Relaxed structures: URe2

In URe2, every Re atom was replaced by Mn or Mo. Each began in the structure of URe2, and the atoms and the lattice relaxed within its symmetry.

URe2 (Cmcm), unstable to distortion according to a learned potential, relaxed in LDA:
{"group": "Cmcm", "cell": {"a": 5.769, "b": 8.816, "c": 8.144}, "sites": [["Re", "4b", 0, 0.5, 0], ["Re", "4c", 0, 0.3255, 0.25], ["Re", "8g", 0.2464, 0.0875, 0.25], ["U", "8f", 0, 0.1609, 0.5858]]}

UMn2 (Cmcm), relaxed in PBEsol:
{"group": "Cmcm", "cell": {"a": 4.911, "b": 7.606, "c": 8.773}, "sites": [["Mn", "4b", 0, 0.5, 0], ["Mn", "4c", 0, 0.3206, 0.75], ["Mn", "8g", 0.248, 0.0742, 0.75], ["U", "8f", 0, 0.1704, 0.0586]]}

UMn2 (Cmcm), relaxed in LDA:
{"group": "Cmcm", "cell": {"a": 4.938, "b": 7.448, "c": 8.7}, "sites": [["Mn", "4b", 0, 0.5, 0], ["Mn", "4c", 0, 0.3174, 0.25], ["Mn", "8g", 0.2475, 0.0707, 0.25], ["U", "8f", 0, 0.172, 0.5594]]}

UMo2 (Cmcm), relaxed in PBEsol:
{"group": "Cmcm", "cell": {"a": 5.976, "b": 8.83, "c": 8.123}, "sites": [["Mo", "4b", 0, 0.5, 0], ["Mo", "4c", 0, 0.3288, 0.75], ["Mo", "8g", 0.2496, 0.4086, 0.25], ["U", "8f", 0, 0.1507, 0.0766]]}

UMo2 (Cmcm), relaxed in LDA:
{"group": "Cmcm", "cell": {"a": 5.962, "b": 8.728, "c": 8.077}, "sites": [["Mo", "4b", 0, 0.5, 0], ["Mo", "4c", 0, 0.3297, 0.25], ["Mo", "8g", 0.2492, 0.4073, 0.75], ["U", "8f", 0, 0.1481, 0.5744]]}
